Relaxed structures: W2CoNi2Si4

In W2CoNi2Si4, every Ni atom was replaced by Pd or Pt. Each began in the structure of W2CoNi2Si4, and the atoms and the lattice relaxed within its symmetry.

W2CoNi2Si4 (P3m1), unstable to distortion according to a learned potential, relaxed in LDA (our DFT code):
{"group": "P3m1", "cell": {"a": 3.68, "c": 10.363}, "sites": [["Co", "1b", "1/3", "2/3", 0.3298], ["Ni", "1a", 0, 0, 0.0217], ["Ni", "1c", "2/3", "1/3", 0.6353], ["Si", "1a", 0, 0, 0.2455], ["Si", "1b", "1/3", "2/3", 0.1067], ["Si", "1c", "2/3", "1/3", 0.4045], ["Si", "1c", "2/3", "1/3", 0.9219], ["W", "1a", 0, 0, 0.7703], ["W", "1b", "1/3", "2/3", 0.5643]]}

W2CoNi2Si4 (P3m1), unstable to distortion according to a learned potential, relaxed in SOGGA11 (VASP):
{"group": "P3m1", "cell": {"a": 3.772, "c": 10.643}, "sites": [["Co", "1b", "1/3", "2/3", 0.3328], ["Ni", "1a", 0, 0, 0.0213], ["Ni", "1c", "2/3", "1/3", 0.6362], ["Si", "1a", 0, 0, 0.2451], ["Si", "1b", "1/3", "2/3", 0.1109], ["Si", "1c", "2/3", "1/3", 0.4086], ["Si", "1c", "2/3", "1/3", 0.9109], ["W", "1a", 0, 0, 0.7696], ["W", "1b", "1/3", "2/3", 0.5646]]}

W2CoPd2Si4 (P3m1), unstable to distortion according to a learned potential, relaxed in PBEsol (VASP):
{"group": "P3m1", "cell": {"a": 3.448, "c": 13.036}, "sites": [["Co", "1b", "1/3", "2/3", 0.309], ["Pd", "1a", 0, 0, 0.0283], ["Pd", "1c", "2/3", "1/3", 0.659], ["Si", "1a", 0, 0, 0.2433], ["Si", "1b", "1/3", "2/3", 0.1322], ["Si", "1c", "2/3", "1/3", 0.4005], ["Si", "1c", "2/3", "1/3", 0.9106], ["W", "1a", 0, 0, 0.7998], ["W", "1b", "1/3", "2/3", 0.5173]]}

W2CoPd2Si4 (P3m1), unstable to distortion according to a learned potential, relaxed in LDA (our DFT code):
{"group": "P3m1", "cell": {"a": 3.434, "c": 12.866}, "sites": [["Co", "1b", "1/3", "2/3", 0.3089], ["Pd", "1a", 0, 0, 0.0283], ["Pd", "1c", "2/3", "1/3", 0.659], ["Si", "1a", 0, 0, 0.2441], ["Si", "1b", "1/3", "2/3", 0.1317], ["Si", "1c", "2/3", "1/3", 0.4007], ["Si", "1c", "2/3", "1/3", 0.9102], ["W", "1a", 0, 0, 0.7989], ["W", "1b", "1/3", "2/3", 0.5182]]}

W2CoPd2Si4 (P3m1), unstable to distortion according to a learned potential, relaxed in SOGGA11 (VASP):
{"group": "P3m1", "cell": {"a": 3.525, "c": 13.027}, "sites": [["Co", "1b", "1/3", "2/3", 0.3072], ["Pd", "1a", 0, 0, 0.03], ["Pd", "1c", "2/3", "1/3", 0.6601], ["Si", "1a", 0, 0, 0.2412], ["Si", "1b", "1/3", "2/3", 0.1292], ["Si", "1c", "2/3", "1/3", 0.4061], ["Si", "1c", "2/3", "1/3", 0.9075], ["W", "1a", 0, 0, 0.7995], ["W", "1b", "1/3", "2/3", 0.5191]]}

W2CoPd2Si4 (P3m1), unstable to distortion according to a learned potential, relaxed in HSE06 (our DFT code):
{"group": "P3m1", "cell": {"a": 3.424, "c": 13.25}, "sites": [["Co", "1b", "1/3", "2/3", 0.3069], ["Pd", "1a", 0, 0, 0.0307], ["Pd", "1c", "2/3", "1/3", 0.6579], ["Si", "1a", 0, 0, 0.2445], ["Si", "1b", "1/3", "2/3", 0.1338], ["Si", "1c", "2/3", "1/3", 0.3998], ["Si", "1c", "2/3", "1/3", 0.91], ["W", "1a", 0, 0, 0.8022], ["W", "1b", "1/3", "2/3", 0.5142]]}

W2CoPt2Si4 (P3m1), unstable to distortion according to a learned potential, relaxed in PBEsol (VASP):
{"group": "P3m1", "cell": {"a": 3.82, "c": 11.12}, "sites": [["Co", "1b", "1/3", "2/3", 0.3305], ["Pt", "1a", 0, 0, 0.0314], ["Pt", "1c", "2/3", "1/3", 0.6296], ["Si", "1a", 0, 0, 0.2563], ["Si", "1b", "1/3", "2/3", 0.1236], ["Si", "1c", "2/3", "1/3", 0.3948], ["Si", "1c", "2/3", "1/3", 0.9048], ["W", "1a", 0, 0, 0.7827], ["W", "1b", "1/3", "2/3", 0.5464]]}

W2CoPt2Si4 (P3m1), unstable to distortion according to a learned potential, relaxed in LDA (our DFT code):
{"group": "P3m1", "cell": {"a": 3.79, "c": 11.08}, "sites": [["Co", "1b", "1/3", "2/3", 0.3302], ["Pt", "1a", 0, 0, 0.032], ["Pt", "1c", "2/3", "1/3", 0.6289], ["Si", "1a", 0, 0, 0.2564], ["Si", "1b", "1/3", "2/3", 0.1243], ["Si", "1c", "2/3", "1/3", 0.3943], ["Si", "1c", "2/3", "1/3", 0.9046], ["W", "1a", 0, 0, 0.7835], ["W", "1b", "1/3", "2/3", 0.5458]]}

W2CoPt2Si4 (P3m1), unstable to distortion according to a learned potential, relaxed in SOGGA11 (VASP):
{"group": "P3m1", "cell": {"a": 3.876, "c": 11.127}, "sites": [["Co", "1b", "1/3", "2/3", 0.3319], ["Pt", "1a", 0, 0, 0.0302], ["Pt", "1c", "2/3", "1/3", 0.632], ["Si", "1a", 0, 0, 0.2547], ["Si", "1b", "1/3", "2/3", 0.1193], ["Si", "1c", "2/3", "1/3", 0.3976], ["Si", "1c", "2/3", "1/3", 0.9045], ["W", "1a", 0, 0, 0.781], ["W", "1b", "1/3", "2/3", 0.5489]]}

W2CoPt2Si4 (P3m1), unstable to distortion according to a learned potential, relaxed in HSE06 (our DFT code):
{"group": "P3m1", "cell": {"a": 3.801, "c": 11.227}, "sites": [["Co", "1b", "1/3", "2/3", 0.3306], ["Pt", "1a", 0, 0, 0.0347], ["Pt", "1c", "2/3", "1/3", 0.624], ["Si", "1a", 0, 0, 0.2564], ["Si", "1b", "1/3", "2/3", 0.1271], ["Si", "1c", "2/3", "1/3", 0.3944], ["Si", "1c", "2/3", "1/3", 0.9033], ["W", "1a", 0, 0, 0.7848], ["W", "1b", "1/3", "2/3", 0.5446]]}

W2CoPt2Si4 (P3m1), held on the lattice of W2CoNi2Si4, relaxed in r2SCAN (our DFT code):
{"group": "P3m1", "cell": {"a": 3.716, "c": 10.447}, "sites": [["Co", "1b", "1/3", "2/3", 0.3293], ["Pt", "1a", 0, 0, 0.0315], ["Pt", "1c", "2/3", "1/3", 0.6324], ["Si", "1a", 0, 0, 0.2588], ["Si", "1b", "1/3", "2/3", 0.1212], ["Si", "1c", "2/3", "1/3", 0.39], ["Si", "1c", "2/3", "1/3", 0.9092], ["W", "1a", 0, 0, 0.7803], ["W", "1b", "1/3", "2/3", 0.5475]]}

W2CoPt2Si4 (P3m1), held on the lattice of W2CoNi2Si4, relaxed in PBEsol (VASP):
{"group": "P3m1", "cell": {"a": 3.709, "c": 10.427}, "sites": [["Co", "1b", "1/3", "2/3", 0.3289], ["Pt", "1a", 0, 0, 0.0303], ["Pt", "1c", "2/3", "1/3", 0.6336], ["Si", "1a", 0, 0, 0.2584], ["Si", "1b", "1/3", "2/3", 0.1204], ["Si", "1c", "2/3", "1/3", 0.3908], ["Si", "1c", "2/3", "1/3", 0.91], ["W", "1a", 0, 0, 0.7803], ["W", "1b", "1/3", "2/3", 0.5474]]}

W2CoPt2Si4 (P3m1), held on the lattice of W2CoNi2Si4, relaxed in LDA (our DFT code):
{"group": "P3m1", "cell": {"a": 3.68, "c": 10.363}, "sites": [["Co", "1b", "1/3", "2/3", 0.3288], ["Pt", "1a", 0, 0, 0.0307], ["Pt", "1c", "2/3", "1/3", 0.6333], ["Si", "1a", 0, 0, 0.2587], ["Si", "1b", "1/3", "2/3", 0.1208], ["Si", "1c", "2/3", "1/3", 0.3904], ["Si", "1c", "2/3", "1/3", 0.9097], ["W", "1a", 0, 0, 0.7805], ["W", "1b", "1/3", "2/3", 0.5471]]}

W2CoPt2Si4 (P3m1), held on the lattice of W2CoNi2Si4, relaxed in SOGGA11 (VASP):
{"group": "P3m1", "cell": {"a": 3.772, "c": 10.644}, "sites": [["Co", "1b", "1/3", "2/3", 0.3295], ["Pt", "1a", 0, 0, 0.0301], ["Pt", "1c", "2/3", "1/3", 0.6343], ["Si", "1a", 0, 0, 0.2563], ["Si", "1b", "1/3", "2/3", 0.1189], ["Si", "1c", "2/3", "1/3", 0.3933], ["Si", "1c", "2/3", "1/3", 0.9091], ["W", "1a", 0, 0, 0.7806], ["W", "1b", "1/3", "2/3", 0.5481]]}

W2CoPt2Si4 (P3m1), held on the lattice of W2CoNi2Si4, relaxed in HSE06 (our DFT code):
{"group": "P3m1", "cell": {"a": 3.698, "c": 10.459}, "sites": [["Co", "1b", "1/3", "2/3", 0.3293], ["Pt", "1a", 0, 0, 0.0316], ["Pt", "1c", "2/3", "1/3", 0.6314], ["Si", "1a", 0, 0, 0.2585], ["Si", "1b", "1/3", "2/3", 0.1217], ["Si", "1c", "2/3", "1/3", 0.3906], ["Si", "1c", "2/3", "1/3", 0.91], ["W", "1a", 0, 0, 0.7798], ["W", "1b", "1/3", "2/3", 0.5471]]}
